Relaxed structures from a DFT study of As on F's site in YOF (R-3m)

They can include metastable forms and reference structures, such as a clean host or a free molecule. Learned potentials proposed many of the starting structures, and made any amorphous part.

A periodic cell (AsF21O22Y22, charge +1, net moment 1 μB), relaxed in HSE06:
66
Lattice="7.5924 -6.5752 0 -7.5924 -2.1917 6.2998 -1.8981 -7.6711 -6.2998" pbc="T T T"
F 0.021 -8.802 -5.617
Y -1.841 -9.854 -4.582
Y 3.819 -13.159 -4.547
Y 1.893 -9.93 -4.513
O -1.88 -7.682 -4.054
O 1.943 -14.21 -3.963
O 0.037 -10.998 -3.984
O 3.79 -11.013 -3.942
O 1.853 -7.777 -3.947
O 5.699 -9.794 -2.366
O -0.03 -13.208 -2.318
O -5.718 -9.879 -2.324
O -1.844 -9.865 -2.316
O 0.027 -6.566 -2.33
O 1.873 -9.869 -2.222
O -3.703 -6.63 -2.234
Y -1.786 -7.725 -1.862
Y 0.049 -4.353 -1.804
Y -3.789 -10.976 -1.739
Y -0.013 -11.014 -1.746
Y 3.826 -10.922 -1.715
Y -5.705 -7.7 -1.722
Y 1.89 -7.685 -1.694
Y 5.707 -7.667 -1.74
F -5.671 -12.073 -0.691
F -1.903 -12.052 -0.701
F 1.747 -12.055 -0.739
F -3.89 -9.019 -0.705
F -7.608 -8.796 -0.706
F 3.819 -8.739 -0.729
F 1.888 -5.473 -0.689
F -1.735 -5.2 -0.738
F 0.038 -2.234 -0.723
F -0.117 -8.636 -0.55
As -3.456 -6.75 0.319
F -1.898 -14.234 0.69
F -0.009 -10.939 0.7
F 1.955 -7.675 0.716
F 5.713 -7.674 0.668
F 3.812 -4.411 0.668
F -3.803 -11.07 0.774
F -5.809 -7.821 0.772
F 0.09 -4.342 0.767
F -3.772 -4.184 0.778
Y -1.894 -12.069 1.732
Y -7.59 -8.782 1.724
Y 1.932 -5.501 1.742
Y -5.725 -5.445 1.688
Y -3.88 -9.012 1.818
Y 0.058 -8.807 1.782
Y 3.822 -8.728 1.759
Y -1.703 -5.299 1.806
O -1.893 -9.8 2.239
O -3.701 -6.627 2.198
O -0.02 -6.619 2.246
O 1.888 -9.876 2.304
O -7.584 -6.553 2.273
O -1.834 -3.207 2.337
O -5.599 -5.511 3.935
O -3.822 -8.766 4.009
O 0.013 -8.789 4.018
O -1.887 -5.492 3.993
Y -3.768 -6.588 4.592
Y 0.007 -6.616 4.566
Y -5.664 -3.313 4.557
F -1.889 -7.673 5.603

A periodic cell (AsF21O22Y22), relaxed in HSE06:
66
Lattice="7.5924 -6.5752 0 -7.5924 -2.1917 6.2998 -1.8981 -7.6711 -6.2998" pbc="T T T"
F 0.022 -8.785 -5.611
Y 3.75 -13.16 -4.63
Y -1.887 -9.86 -4.6
Y 1.919 -9.868 -4.614
O -0.02 -11.007 -4.074
O 3.807 -10.997 -4.079
O -1.91 -7.649 -4.133
O 1.95 -7.684 -4.041
O -0.103 -13.227 -2.38
O 1.928 -9.917 -2.448
O 0.04 -6.68 -2.377
O -3.878 -6.623 -2.408
O -1.831 -9.812 -2.333
O 5.683 -9.838 -2.331
O -5.668 -9.807 -2.217
Y -1.928 -7.612 -1.944
Y 0.014 -10.993 -1.83
Y 3.771 -10.974 -1.82
Y 1.884 -7.757 -1.765
Y -5.74 -7.646 -1.77
Y -3.735 -10.844 -1.652
Y 5.69 -7.725 -1.731
Y -0.051 -4.457 -1.732
F -1.997 -5.418 -1.135
F 1.864 -12.063 -0.752
F -5.696 -12.053 -0.688
F -1.841 -11.99 -0.709
F 0.388 -9.154 -0.653
F -7.598 -8.763 -0.683
F 3.747 -8.821 -0.692
F 1.838 -5.547 -0.67
F -0.013 -2.213 -0.66
F -3.62 -8.676 -0.618
F -1.901 -14.227 0.601
F 5.639 -7.668 0.647
F -3.771 -10.95 0.674
F -5.65 -7.667 0.665
As -1.277 -7.29 0.725
F -3.776 -4.415 0.658
F -0.147 -4.371 0.723
F 3.763 -4.417 0.658
F 0.043 -11.14 0.811
F 1.898 -7.729 0.8
Y -1.897 -12.116 1.734
Y -7.531 -8.797 1.698
Y 1.829 -5.52 1.677
Y 0.125 -9.13 1.828
Y -3.696 -8.751 1.802
Y 3.785 -8.705 1.761
Y -5.704 -5.583 1.8
Y -2.125 -5.222 1.964
O -0.162 -6.652 2.192
O -1.881 -9.965 2.33
O -7.601 -6.664 2.33
O 3.741 -6.557 2.263
O 2.07 -9.998 2.381
O -3.863 -6.552 2.424
O -1.91 -3.103 2.384
O -3.789 -8.793 4.042
O 0.055 -8.83 4.03
O -5.746 -5.529 4.08
O -1.905 -5.402 4.114
Y -3.843 -6.608 4.625
Y -0.046 -6.624 4.562
Y -5.64 -3.332 4.623
F -1.899 -7.68 5.571

A periodic cell (AsF21O22Y22, charge -1, net moment 1 μB), relaxed in HSE06:
66
Lattice="7.5924 -6.5752 0 -7.5924 -2.1917 6.2998 -1.8981 -7.6711 -6.2998" pbc="T T T"
F 0.031 -8.793 -5.649
Y 3.75 -13.113 -4.655
Y -1.883 -9.904 -4.619
Y 1.912 -9.86 -4.576
O -1.925 -7.669 -4.25
O 3.825 -10.932 -4.085
O 0.012 -10.964 -4.037
O 1.83 -7.702 -3.965
O 1.958 -9.915 -2.386
O -1.833 -9.844 -2.383
O -0.038 -6.619 -2.36
O -3.828 -6.522 -2.435
O 5.69 -9.836 -2.32
O 0.041 -13.109 -2.242
O 3.758 -6.592 -2.186
Y -1.983 -7.658 -2.049
Y 3.813 -10.959 -1.78
Y -5.687 -7.663 -1.777
Y -3.784 -10.903 -1.733
Y 0.037 -10.934 -1.749
Y 1.845 -7.721 -1.707
Y 5.693 -7.677 -1.711
Y -0.042 -4.423 -1.74
F -3.937 -8.812 -1.033
F -1.922 -5.372 -0.818
F -5.666 -12.045 -0.683
F -1.904 -11.975 -0.697
F 1.954 -12.05 -0.657
F 0.37 -9.002 -0.669
F 3.743 -8.825 -0.684
F -7.557 -8.741 -0.672
F 1.829 -5.509 -0.663
F -0.053 -2.223 -0.657
As -1.883 -7.729 0.535
F -1.869 -14.177 0.666
F -3.814 -10.856 0.7
F -5.654 -7.7 0.71
F 5.613 -7.689 0.655
F -3.747 -4.407 0.744
F -0.047 -4.413 0.731
F 3.774 -4.385 0.683
F 0 -11.014 0.755
F 1.923 -7.654 0.775
Y -1.882 -12.003 1.738
Y -7.581 -8.753 1.69
Y 3.793 -8.78 1.749
Y -5.698 -5.491 1.776
Y 1.887 -5.48 1.779
Y -3.894 -8.753 1.917
Y 0.115 -8.762 1.878
Y -1.913 -5.446 1.895
O 1.943 -9.927 2.328
O -7.589 -6.599 2.311
O 3.792 -6.57 2.285
O -1.887 -3.226 2.336
O -1.897 -9.864 2.379
O -3.898 -6.529 2.468
O 0.095 -6.516 2.461
O -3.873 -2.22 3.967
O 0.032 -8.774 4.098
O -5.756 -5.478 4.09
O -1.903 -5.458 4.082
Y -3.842 -6.558 4.624
Y 0.03 -6.54 4.619
Y -5.681 -3.312 4.593
F -1.896 -7.651 5.607

A periodic cell (AsF21O22Y22, charge -2), relaxed in HSE06:
66
Lattice="7.5924 -6.5752 0 -7.5924 -2.1917 6.2998 -1.8981 -7.6711 -6.2998" pbc="T T T"
F 0.026 -8.841 -5.665
Y 3.782 -13.163 -4.619
Y -1.896 -9.92 -4.636
Y 1.929 -9.883 -4.56
O -1.871 -7.685 -4.271
O 0.034 -10.959 -3.988
O 3.82 -11.025 -4.037
O 1.828 -7.706 -4.004
O -1.907 -9.902 -2.401
O 2.001 -9.911 -2.361
O 5.67 -9.843 -2.379
O -3.728 -6.639 -2.375
O -0.007 -6.526 -2.392
O 0.06 -13.147 -2.24
O 3.769 -6.581 -2.229
Y -1.796 -7.752 -2.049
Y 0.044 -10.965 -1.756
Y 3.843 -11.004 -1.758
Y 1.886 -7.69 -1.759
Y -3.819 -10.93 -1.747
Y -5.649 -7.687 -1.749
Y 5.664 -7.688 -1.724
Y -0.05 -4.376 -1.732
F 0.19 -8.882 -0.962
F 1.952 -12.057 -0.713
F -5.678 -12.029 -0.694
F -1.883 -11.992 -0.727
F -7.55 -8.771 -0.68
F 3.766 -8.81 -0.699
F 1.862 -5.511 -0.684
F -0.089 -2.205 -0.675
F -4.244 -9.039 -0.632
F -1.897 -4.867 -0.542
As -1.962 -7.593 0.456
F -1.86 -14.182 0.652
F -0.002 -10.934 0.676
F 1.87 -7.686 0.707
F 5.611 -7.682 0.667
F -5.736 -7.597 0.74
F 3.771 -4.381 0.692
F -3.778 -11.03 0.766
F -3.904 -4.363 0.787
F 0.106 -4.364 0.765
Y -1.899 -12.02 1.735
Y 3.746 -8.781 1.729
Y -7.558 -8.716 1.667
Y -3.823 -8.76 1.808
Y -0.04 -8.74 1.838
Y -5.714 -5.457 1.793
Y 1.889 -5.489 1.784
Y -1.94 -5.43 1.832
O 1.858 -9.877 2.337
O 3.795 -6.568 2.289
O -7.605 -6.548 2.299
O -1.919 -3.213 2.3
O -1.909 -9.914 2.411
O -3.93 -6.504 2.476
O 0.083 -6.498 2.451
O -3.876 -2.214 3.918
O -0.02 -8.746 4.096
O -1.914 -5.455 4.084
O -5.771 -5.444 4.099
Y -3.843 -6.559 4.607
Y 0.005 -6.539 4.599
Y -5.714 -3.274 4.568
F -1.917 -7.648 5.634

A periodic cell (AsF21O22Y22, charge +4), relaxed in DD-RSH-CAM:
66
Lattice="7.5924 -6.5752 0 -7.5924 -2.1917 6.2998 -1.8981 -7.6711 -6.2998" pbc="T T T"
F -0.015 -8.783 -5.652
Y -1.809 -9.782 -4.57
Y 3.787 -13.147 -4.521
Y 1.88 -9.947 -4.521
O 1.91 -14.186 -3.98
O 0.042 -10.969 -3.995
O 3.797 -11.001 -3.989
O -1.923 -7.642 -4.044
O 1.676 -7.825 -3.913
O -0.192 -13.247 -2.465
O 5.677 -9.647 -2.475
O -1.843 -9.826 -2.295
O -3.81 -6.561 -2.258
O -0.037 -6.567 -2.278
O 1.893 -9.917 -2.23
O -5.683 -9.812 -2.231
Y -0.029 -10.992 -1.772
Y -1.917 -7.647 -1.849
Y 0.028 -4.386 -1.807
Y -3.766 -10.867 -1.674
Y 3.81 -10.92 -1.748
Y -5.746 -7.652 -1.747
Y 1.816 -7.722 -1.663
Y 5.699 -7.639 -1.632
F 1.751 -12.151 -0.671
F -5.667 -12.088 -0.668
F -1.879 -12.024 -0.664
F -7.61 -8.714 -0.662
F 1.867 -5.494 -0.667
F -1.851 -5.257 -0.69
F 0.056 -2.293 -0.729
F -3.788 -8.779 -0.564
F 3.802 -8.769 -0.61
F 0.024 -8.782 -0.548
F -1.957 -14.244 0.634
F 5.726 -7.604 0.617
F 3.811 -4.422 0.638
F -3.807 -4.441 0.732
F -3.798 -10.991 0.822
F -5.703 -7.711 0.842
F 0.014 -10.988 0.875
F 1.9 -7.641 0.853
F 0.034 -4.367 0.868
As -1.918 -7.62 1.074
Y 1.996 -5.399 1.648
Y -1.924 -12.207 1.659
Y -7.669 -8.79 1.731
Y -5.735 -5.536 1.67
Y -1.9 -4.975 1.734
O -1.907 -9.185 1.826
Y -4.194 -9.025 1.785
Y 0.385 -8.992 1.783
Y 3.84 -8.648 1.779
O -3.272 -6.884 1.934
O -0.577 -6.887 1.925
O -7.633 -6.613 2.28
O 2.115 -9.991 2.363
O -1.868 -3.003 2.355
O -5.531 -5.653 3.857
O -1.884 -5.371 3.927
O -3.858 -8.833 3.963
O 0.073 -8.828 3.961
Y -3.716 -6.613 4.6
Y -0.049 -6.622 4.598
Y -5.591 -3.348 4.619
F -1.897 -7.654 5.527

A periodic cell (AsF21O22Y22, charge +3, net moment 1 μB), relaxed in DD-RSH-CAM:
66
Lattice="7.5924 -6.5752 0 -7.5924 -2.1917 6.2998 -1.8981 -7.6711 -6.2998" pbc="T T T"
F 0.036 -8.78 -5.656
Y 3.773 -13.101 -4.617
Y 1.945 -9.866 -4.598
Y -1.817 -9.832 -4.616
O 3.846 -10.965 -4.078
O 0.067 -10.943 -4.057
O -1.923 -7.629 -4.149
O 1.805 -7.706 -3.995
O -0.165 -13.232 -2.498
O 5.704 -9.637 -2.493
O 1.965 -9.888 -2.38
O -3.826 -6.509 -2.358
O -1.808 -9.789 -2.344
O -0.021 -6.623 -2.304
O -5.618 -9.758 -2.236
Y -1.961 -7.599 -1.991
Y 0.035 -10.955 -1.838
Y 3.826 -10.89 -1.805
Y -5.735 -7.602 -1.785
Y 0.008 -4.386 -1.78
Y -3.713 -10.844 -1.692
Y 1.888 -7.717 -1.748
Y 5.72 -7.625 -1.636
F -1.876 -5.327 -0.779
F 1.768 -12.072 -0.718
F -5.592 -12.029 -0.71
F -1.805 -11.966 -0.691
F -7.606 -8.731 -0.706
F 3.808 -8.736 -0.672
F 1.887 -5.531 -0.714
F -0.011 -2.242 -0.672
F 0.334 -9.004 -0.596
F -3.673 -8.675 -0.633
F -1.904 -14.201 0.579
F 5.694 -7.606 0.615
F -3.786 -4.364 0.615
F 3.803 -4.379 0.612
F -5.719 -7.677 0.683
F -3.719 -10.879 0.791
As -1.601 -7.666 0.817
F 1.956 -7.646 0.85
F -0.015 -4.403 0.822
F 0.034 -11.004 0.972
Y -1.873 -12.177 1.63
Y 1.986 -5.386 1.606
O -1.822 -9.119 1.737
Y -7.612 -8.785 1.695
Y 0.485 -9.021 1.788
Y -4.072 -8.764 1.756
Y 3.898 -8.64 1.763
Y -5.666 -5.558 1.756
Y -2.042 -5.123 1.782
O -0.454 -6.859 1.865
O -7.605 -6.655 2.303
O -3.783 -6.553 2.293
O 3.818 -6.487 2.271
O -1.858 -3.086 2.334
O 2.218 -9.989 2.391
O -3.764 -8.821 3.943
O 0.099 -8.827 3.942
O -5.675 -5.528 4.026
O -1.812 -5.383 3.954
Y -3.756 -6.571 4.519
Y -0.021 -6.607 4.576
Y -5.562 -3.319 4.637
F -1.88 -7.637 5.525

A periodic cell (AsF21O22Y22, charge +2), relaxed in DD-RSH-CAM:
66
Lattice="7.5924 -6.5752 0 -7.5924 -2.1917 6.2998 -1.8981 -7.6711 -6.2998" pbc="T T T"
F 0.004 -8.816 -5.638
Y 3.747 -13.159 -4.604
Y -1.856 -9.885 -4.599
Y 1.938 -9.893 -4.605
O 0.03 -10.991 -4.063
O 3.834 -11.024 -4.087
O -1.946 -7.674 -4.126
O 1.828 -7.723 -4.006
O -0.171 -13.264 -2.471
O 5.671 -9.673 -2.488
O 1.975 -9.943 -2.441
O -1.809 -9.822 -2.32
O -0.021 -6.7 -2.288
O -3.857 -6.556 -2.347
O -5.634 -9.803 -2.221
Y -1.981 -7.634 -1.95
Y 0.032 -11 -1.848
Y 3.807 -10.937 -1.804
Y -5.75 -7.648 -1.768
Y -3.724 -10.871 -1.669
Y 1.879 -7.781 -1.748
Y 5.7 -7.645 -1.661
Y -0.029 -4.429 -1.75
F -1.9 -5.374 -0.853
F -5.628 -12.057 -0.68
F 1.734 -12.096 -0.711
F -1.805 -11.998 -0.684
F -7.601 -8.764 -0.685
F 3.777 -8.808 -0.667
F 1.851 -5.558 -0.698
F 0.565 -9.232 -0.552
F -3.698 -8.724 -0.641
F -0.077 -2.271 -0.641
F -1.913 -14.25 0.579
F 5.649 -7.643 0.62
F -3.797 -4.447 0.624
F 3.765 -4.429 0.647
F -5.715 -7.676 0.697
F -3.713 -10.919 0.797
As -1.549 -7.682 0.835
F -0.059 -4.451 0.801
F 1.948 -7.664 0.856
F -0.026 -11.059 1.056
Y -1.897 -12.226 1.636
Y 1.922 -5.455 1.633
Y -7.613 -8.836 1.717
Y 0.438 -9.037 1.785
Y -4.019 -8.716 1.795
Y 3.878 -8.699 1.778
Y -5.722 -5.573 1.803
O -1.843 -9.14 1.888
Y -2.102 -5.25 1.869
O -0.42 -6.83 2.019
O -7.633 -6.719 2.338
O 3.789 -6.539 2.292
O -3.887 -6.545 2.424
O -5.395 -3.443 2.402
O -1.876 -3.149 2.359
O 0.089 -8.864 3.988
O -3.805 -8.845 4.002
O -1.867 -5.416 4.038
O -5.75 -5.525 4.087
Y -3.829 -6.597 4.598
Y -0.055 -6.647 4.559
Y -5.594 -3.336 4.644
F -1.905 -7.675 5.545

A periodic cell (AsF21O22Y22, charge +1, net moment 1 μB), relaxed in DD-RSH-CAM:
66
Lattice="7.5924 -6.5752 0 -7.5924 -2.1917 6.2998 -1.8981 -7.6711 -6.2998" pbc="T T T"
F 0.022 -8.806 -5.62
Y -1.834 -9.854 -4.585
Y 3.819 -13.159 -4.55
Y 1.892 -9.937 -4.51
O -1.874 -7.685 -4.062
O 1.942 -14.212 -3.968
O 0.04 -11 -3.979
O 3.792 -11.01 -3.948
O 1.847 -7.787 -3.939
O 5.698 -9.791 -2.373
O -0.03 -13.211 -2.319
O -1.839 -9.863 -2.318
O -3.699 -6.632 -2.265
O 0.024 -6.567 -2.338
O 1.88 -9.875 -2.223
Y -1.791 -7.725 -1.875
Y 0.044 -4.355 -1.805
Y -3.791 -10.964 -1.734
Y -0.005 -11.02 -1.743
Y 3.835 -10.932 -1.72
Y -5.694 -7.698 -1.726
Y 1.884 -7.691 -1.687
Y 5.704 -7.665 -1.737
F -5.667 -12.071 -0.693
F 1.74 -12.062 -0.732
F -1.905 -12.048 -0.704
F -3.916 -9.025 -0.701
F -7.602 -8.796 -0.708
F 3.819 -8.742 -0.736
F 1.883 -5.473 -0.686
F -1.734 -5.177 -0.736
F 0.04 -2.241 -0.726
F -0.11 -8.629 -0.555
As -3.448 -6.751 0.35
F -1.896 -14.234 0.686
F -0.008 -10.939 0.705
F 1.958 -7.677 0.719
F 5.712 -7.676 0.664
F 3.812 -4.41 0.661
F -3.803 -11.069 0.784
F -5.805 -7.825 0.78
F 0.093 -4.342 0.783
F -3.77 -4.178 0.784
Y -1.892 -12.07 1.729
Y -7.587 -8.78 1.717
Y 1.937 -5.503 1.743
Y -5.734 -5.437 1.687
Y -3.89 -9.027 1.823
Y 0.053 -8.806 1.778
Y 3.819 -8.729 1.756
Y -1.688 -5.287 1.811
O -1.899 -9.803 2.246
O -3.71 -6.618 2.188
O 1.877 -9.876 2.306
O -0.012 -6.615 2.255
O -7.583 -6.55 2.276
O -1.829 -3.2 2.345
O -5.597 -5.513 3.935
O -3.83 -8.765 4.008
O 0.011 -8.79 4.017
O -1.89 -5.487 3.992
O -3.825 -2.209 3.966
Y -3.768 -6.589 4.606
Y 0.009 -6.62 4.57
Y -5.664 -3.31 4.557
F -1.891 -7.671 5.6

A periodic cell (AsF21O22Y22), relaxed in DD-RSH-CAM:
66
Lattice="7.5924 -6.5752 0 -7.5924 -2.1917 6.2998 -1.8981 -7.6711 -6.2998" pbc="T T T"
F 0.023 -8.785 -5.614
Y 3.749 -13.163 -4.629
Y -1.888 -9.862 -4.603
Y 1.92 -9.867 -4.614
O -0.017 -11.006 -4.078
O 3.808 -11 -4.084
O -1.911 -7.648 -4.137
O 1.956 -7.685 -4.044
O 1.925 -9.916 -2.459
O -0.108 -13.235 -2.384
O 0.042 -6.69 -2.386
O -3.884 -6.622 -2.411
O -1.822 -9.813 -2.338
O 5.682 -9.836 -2.329
O -5.67 -9.805 -2.216
Y -1.936 -7.613 -1.952
Y 0.019 -11.001 -1.837
Y 3.762 -10.969 -1.826
Y 1.884 -7.764 -1.766
Y -5.745 -7.642 -1.769
Y -3.73 -10.838 -1.654
Y 5.687 -7.729 -1.73
Y -0.052 -4.462 -1.732
F -1.998 -5.423 -1.189
F 1.859 -12.067 -0.76
F -5.704 -12.051 -0.687
F -1.835 -11.978 -0.705
F -7.597 -8.762 -0.679
F 3.743 -8.821 -0.696
F 1.839 -5.55 -0.666
F -0.019 -2.204 -0.656
F 0.418 -9.178 -0.649
F -3.622 -8.688 -0.625
F -1.902 -14.221 0.598
F 5.63 -7.665 0.647
F -3.771 -10.952 0.67
F -5.653 -7.664 0.671
As -1.254 -7.272 0.729
F -3.764 -4.419 0.66
F -0.147 -4.357 0.724
F 3.764 -4.419 0.655
F 0.046 -11.139 0.837
F 1.903 -7.73 0.816
Y -1.896 -12.118 1.74
Y -7.529 -8.8 1.697
Y 1.824 -5.519 1.677
Y 0.133 -9.136 1.838
Y -3.696 -8.749 1.801
Y 3.781 -8.704 1.761
Y -5.702 -5.585 1.806
Y -2.131 -5.213 1.98
O -0.167 -6.642 2.189
O -1.883 -9.967 2.333
O -7.599 -6.67 2.334
O 3.736 -6.554 2.263
O 2.072 -10.004 2.385
O -3.865 -6.549 2.434
O -1.913 -3.099 2.386
O -3.789 -8.794 4.036
O 0.05 -8.822 4.031
O -5.749 -5.531 4.086
O -1.902 -5.402 4.123
Y -3.848 -6.611 4.624
Y -0.043 -6.622 4.574
Y -5.647 -3.33 4.62
F -1.9 -7.677 5.572

A periodic cell (AsF21O22Y22, charge -1, net moment 1 μB), relaxed in DD-RSH-CAM:
66
Lattice="7.5924 -6.5752 0 -7.5924 -2.1917 6.2998 -1.8981 -7.6711 -6.2998" pbc="T T T"
F 0.032 -8.792 -5.652
Y 3.746 -13.11 -4.663
Y -1.882 -9.907 -4.623
Y 1.914 -9.854 -4.582
O -1.928 -7.666 -4.262
O 3.825 -10.926 -4.098
O 0.015 -10.967 -4.044
O 1.836 -7.699 -3.962
O -3.835 -6.51 -2.451
O 1.956 -9.917 -2.402
O -1.823 -9.835 -2.392
O -0.042 -6.631 -2.364
O 5.691 -9.833 -2.327
O 0.041 -13.104 -2.243
O 3.757 -6.592 -2.177
Y -1.997 -7.647 -2.074
Y 3.812 -10.953 -1.789
Y 0.041 -10.932 -1.753
Y -5.691 -7.658 -1.783
Y -3.782 -10.899 -1.733
Y 1.845 -7.728 -1.704
Y 5.692 -7.684 -1.706
Y -0.048 -4.429 -1.74
F -3.936 -8.803 -1.095
F -1.932 -5.356 -0.856
F -5.67 -12.046 -0.682
F -1.902 -11.965 -0.703
F 1.962 -12.048 -0.658
F 3.736 -8.834 -0.685
F -7.554 -8.732 -0.666
F 1.818 -5.516 -0.66
F -0.059 -2.228 -0.65
F 0.429 -9.041 -0.642
As -1.878 -7.734 0.502
F -1.866 -14.168 0.66
F -3.816 -10.838 0.694
F -5.648 -7.705 0.722
F 5.601 -7.693 0.651
F -0.058 -4.413 0.74
F 3.777 -4.389 0.681
F -0.003 -11.031 0.775
F 1.923 -7.657 0.798
F -3.741 -4.407 0.766
Y -1.878 -11.996 1.739
Y -7.575 -8.753 1.689
Y 3.788 -8.784 1.75
Y -5.699 -5.494 1.779
Y 1.881 -5.484 1.781
Y -3.892 -8.755 1.937
Y 0.121 -8.767 1.894
Y -1.915 -5.439 1.912
O 1.937 -9.933 2.334
O -7.589 -6.606 2.318
O 3.788 -6.569 2.286
O -1.886 -3.226 2.343
O -1.897 -9.861 2.39
O -3.899 -6.53 2.483
O 0.094 -6.516 2.474
O -3.88 -2.222 3.965
O 0.035 -8.775 4.105
O -5.759 -5.48 4.096
O -1.904 -5.456 4.086
Y -3.848 -6.557 4.632
Y 0.033 -6.536 4.626
Y -5.68 -3.314 4.597
F -1.895 -7.651 5.611

A periodic cell (AsF21O22Y22, charge -2), relaxed in DD-RSH-CAM:
66
Lattice="7.5924 -6.5752 0 -7.5924 -2.1917 6.2998 -1.8981 -7.6711 -6.2998" pbc="T T T"
F 0.027 -8.848 -5.672
Y 3.781 -13.166 -4.623
Y -1.893 -9.923 -4.638
Y 1.934 -9.884 -4.561
O -1.868 -7.686 -4.276
O 0.04 -10.962 -3.987
O 3.827 -11.03 -4.042
O 1.829 -7.707 -4.004
O -1.912 -9.903 -2.41
O 2.012 -9.916 -2.369
O 5.667 -9.846 -2.383
O -3.726 -6.643 -2.386
O -0.01 -6.519 -2.401
O 0.063 -13.146 -2.239
O 3.773 -6.58 -2.231
Y -1.791 -7.755 -2.064
Y 0.047 -10.965 -1.76
Y 3.843 -11.004 -1.762
Y -5.65 -7.688 -1.75
Y 1.888 -7.691 -1.763
Y -3.821 -10.931 -1.748
Y 5.661 -7.695 -1.718
Y -0.052 -4.373 -1.732
F 0.194 -8.883 -1.017
F 1.96 -12.061 -0.721
F -5.674 -12.031 -0.695
F -1.881 -11.992 -0.731
F -7.545 -8.768 -0.676
F 3.765 -8.81 -0.7
F 1.862 -5.514 -0.686
F -0.097 -2.212 -0.67
F -4.273 -9.055 -0.629
F -1.899 -4.832 -0.531
As -1.949 -7.599 0.439
F -1.854 -14.18 0.648
F 0.003 -10.928 0.672
F 1.866 -7.695 0.708
F 5.607 -7.68 0.665
F 3.772 -4.381 0.694
F -3.775 -11.033 0.774
F -5.741 -7.596 0.754
F -3.91 -4.358 0.804
F 0.109 -4.362 0.778
Y -1.897 -12.015 1.734
Y 3.74 -8.782 1.728
Y -7.555 -8.71 1.665
Y -3.829 -8.764 1.815
Y -5.717 -5.454 1.797
Y 1.887 -5.494 1.786
Y -1.943 -5.421 1.838
Y -0.035 -8.742 1.86
O 1.85 -9.877 2.346
O 3.793 -6.569 2.289
O -7.608 -6.541 2.3
O -1.924 -3.212 2.298
O -1.904 -9.914 2.422
O -3.935 -6.503 2.485
O 0.087 -6.501 2.463
O -3.877 -2.215 3.913
O -0.022 -8.746 4.105
O -1.915 -5.455 4.081
O -5.773 -5.443 4.105
Y -3.846 -6.557 4.612
Y 0.008 -6.533 4.604
Y -5.711 -3.273 4.574
F -1.919 -7.644 5.636

A periodic cell (AsF21O22Y22, charge +1, net moment 1 μB), relaxed in HSE06:
66
Lattice="7.5924 -6.5752 0 -7.5924 -2.1917 6.2998 -1.8981 -7.6711 -6.2998" pbc="T T T"
F -0.004 -8.778 -5.596
Y 3.76 -13.132 -4.592
Y 1.887 -9.862 -4.565
Y -1.907 -9.844 -4.582
O -1.935 -7.65 -4.069
O 0.008 -10.972 -4.015
O 3.797 -10.956 -4.029
O 1.86 -7.663 -3.974
O 5.701 -9.806 -2.362
O -0.069 -13.199 -2.347
O -1.914 -9.861 -2.338
O 1.902 -9.87 -2.343
O -3.84 -6.573 -2.338
O -0.084 -6.63 -2.266
O -5.673 -9.813 -2.227
Y -2.012 -7.707 -1.882
Y -0.005 -10.989 -1.791
Y 3.773 -10.927 -1.791
Y -3.791 -10.927 -1.687
Y 1.888 -7.705 -1.713
Y 5.679 -7.678 -1.739
Y -5.736 -7.642 -1.742
Y -0.027 -4.37 -1.738
F -2.043 -5.255 -0.752
F -5.697 -12.06 -0.693
F 1.873 -12.06 -0.715
F -1.886 -12.021 -0.692
F 0.081 -9.017 -0.715
F -7.62 -8.76 -0.667
F 3.807 -8.803 -0.712
F 2.023 -5.457 -0.721
F 0.001 -2.177 -0.72
F -3.645 -8.671 -0.566
As -0.358 -6.779 0.344
F -1.914 -14.22 0.65
F -3.826 -10.944 0.697
F -5.708 -7.689 0.69
F 5.669 -7.671 0.667
F 3.804 -4.37 0.69
F 0.034 -11.064 0.78
F 2.007 -7.824 0.78
F -3.871 -4.355 0.757
F -0.043 -4.215 0.758
Y -1.908 -12.069 1.729
Y -7.612 -8.773 1.739
Y 1.931 -5.451 1.691
Y 0.091 -9.026 1.837
Y -3.862 -8.816 1.78
Y 3.796 -8.733 1.786
Y -5.699 -5.546 1.771
Y -2.082 -5.286 1.827
O -1.907 -9.815 2.236
O -0.084 -6.616 2.222
O -7.604 -6.629 2.329
O -3.763 -6.623 2.273
O 3.778 -6.545 2.288
O 1.963 -9.949 2.399
O -1.935 -3.202 2.354
O -3.803 -8.805 4.005
O 0.018 -8.775 4.021
O -5.689 -5.525 4.015
O -1.894 -5.438 4.02
Y -3.796 -6.604 4.567
Y -0.021 -6.592 4.592
Y -5.663 -3.313 4.619
F -1.909 -7.665 5.587
